Relaxed structures: W3MoS3Se5

Biaxial strain was applied to W3MoS3Se5 in the (100) plane. Positive strain is tensile. Indices refer to the conventional cell of the ordered crystal (Cm). The atoms and the rest of the lattice relaxed, so that the only stress is the imposed one.

W3MoS3Se5 (Cm), relaxed in PBE+D3(BJ) (VASP):
{"group": "Cm", "cell": {"a": 25.723, "b": 3.231, "c": 5.595, "beta": 102.55}, "sites": [["Mo", "2a", 0.3723, 0.5, 0.2078], ["S", "2a", 0.1901, 0.5, 0.0238], ["S", "2a", 0.1903, 0, 0.5229], ["S", "2a", 0.3112, 0.5, 0.4781], ["Se", "2a", 0.0606, 0, 0.3939], ["Se", "2a", 0.0607, 0.5, 0.894], ["Se", "2a", 0.3046, 0, 0.9718], ["Se", "2a", 0.4395, 0, 0.106], ["Se", "2a", 0.4406, 0.5, 0.6073], ["W", "2a", 0.129, 0.5, 0.2958], ["W", "2a", 0.129, 0, 0.7954], ["W", "2a", 0.3721, 0, 0.7033]]}

W3MoS3Se5 (Cm), -1.6% biaxial strain in the (100) plane, relaxed in PBE+D3(BJ) (VASP):
{"group": "Cm", "cell": {"a": 25.852, "b": 3.179, "c": 5.505, "beta": 102.29}, "sites": [["Mo", "2a", 0.1277, 0, 0.4628], ["S", "2a", 0.1892, 0, 0.8556], ["S", "2a", 0.3093, 0.5, 0.1421], ["S", "2a", 0.3095, 0, 0.6434], ["Se", "2a", 0.0591, 0, 0.7256], ["Se", "2a", 0.0601, 0.5, 0.2269], ["Se", "2a", 0.1958, 0.5, 0.3631], ["Se", "2a", 0.4396, 0, 0.7729], ["Se", "2a", 0.4397, 0.5, 0.273], ["W", "2a", 0.1279, 0.5, 0.9595], ["W", "2a", 0.3709, 0.5, 0.5373], ["W", "2a", 0.371, 0, 0.0379]]}

W3MoS3Se5 (Cm), -0.8% biaxial strain in the (100) plane, relaxed in PBE+D3(BJ) (VASP):
{"group": "Cm", "cell": {"a": 25.788, "b": 3.205, "c": 5.55, "beta": 102.42}, "sites": [["Mo", "2a", 0.3723, 0.5, 0.2076], ["S", "2a", 0.1903, 0.5, 0.024], ["S", "2a", 0.1905, 0, 0.5231], ["S", "2a", 0.311, 0.5, 0.4778], ["Se", "2a", 0.0605, 0, 0.3937], ["Se", "2a", 0.0606, 0.5, 0.8939], ["Se", "2a", 0.3044, 0, 0.9717], ["Se", "2a", 0.4397, 0, 0.1063], ["Se", "2a", 0.4407, 0.5, 0.6073], ["W", "2a", 0.129, 0.5, 0.2958], ["W", "2a", 0.1291, 0, 0.7954], ["W", "2a", 0.3721, 0, 0.7035]]}

W3MoS3Se5 (Cm), +0.8% biaxial strain in the (100) plane, relaxed in PBE+D3(BJ) (VASP):
{"group": "Cm", "cell": {"a": 25.661, "b": 3.256, "c": 5.639, "beta": 102.69}, "sites": [["Mo", "2a", 0.1277, 0, 0.792], ["S", "2a", 0.1886, 0, 0.5216], ["S", "2a", 0.3099, 0.5, 0.4773], ["S", "2a", 0.3101, 0, 0.9764], ["Se", "2a", 0.0596, 0, 0.3927], ["Se", "2a", 0.0608, 0.5, 0.8944], ["Se", "2a", 0.1952, 0.5, 0.0281], ["Se", "2a", 0.4391, 0, 0.1058], ["Se", "2a", 0.4392, 0.5, 0.606], ["W", "2a", 0.1279, 0.5, 0.2969], ["W", "2a", 0.371, 0.5, 0.2046], ["W", "2a", 0.371, 0, 0.7042]]}

W3MoS3Se5 (Cm), +1.6% biaxial strain in the (100) plane, relaxed in PBE+D3(BJ) (VASP):
{"group": "Cm", "cell": {"a": 25.601, "b": 3.282, "c": 5.684, "beta": 102.82}, "sites": [["Mo", "2a", 0.1277, 0, 0.7918], ["S", "2a", 0.1885, 0, 0.5214], ["S", "2a", 0.3101, 0.5, 0.4774], ["S", "2a", 0.3103, 0, 0.9766], ["Se", "2a", 0.0597, 0, 0.3928], ["Se", "2a", 0.061, 0.5, 0.8948], ["Se", "2a", 0.195, 0.5, 0.0281], ["Se", "2a", 0.4389, 0, 0.1056], ["Se", "2a", 0.439, 0.5, 0.6058], ["W", "2a", 0.1279, 0.5, 0.2971], ["W", "2a", 0.371, 0.5, 0.2046], ["W", "2a", 0.371, 0, 0.7042]]}

W3MoS3Se5 (Cm), +1.6% biaxial strain in the (100) plane, other dimensions held, relaxed in PBE+D3(BJ) (VASP):
{"group": "Cm", "cell": {"a": 25.743, "b": 3.282, "c": 5.684, "beta": 102.74}, "sites": [["Mo", "2a", 0.1277, 0, 0.7918], ["S", "2a", 0.1881, 0, 0.5209], ["S", "2a", 0.3105, 0.5, 0.4777], ["S", "2a", 0.3106, 0, 0.977], ["Se", "2a", 0.06, 0, 0.3931], ["Se", "2a", 0.0613, 0.5, 0.8951], ["Se", "2a", 0.1946, 0.5, 0.0277], ["Se", "2a", 0.4386, 0, 0.1052], ["Se", "2a", 0.4387, 0.5, 0.6054], ["W", "2a", 0.1279, 0.5, 0.297], ["W", "2a", 0.371, 0.5, 0.2046], ["W", "2a", 0.371, 0, 0.7042]]}
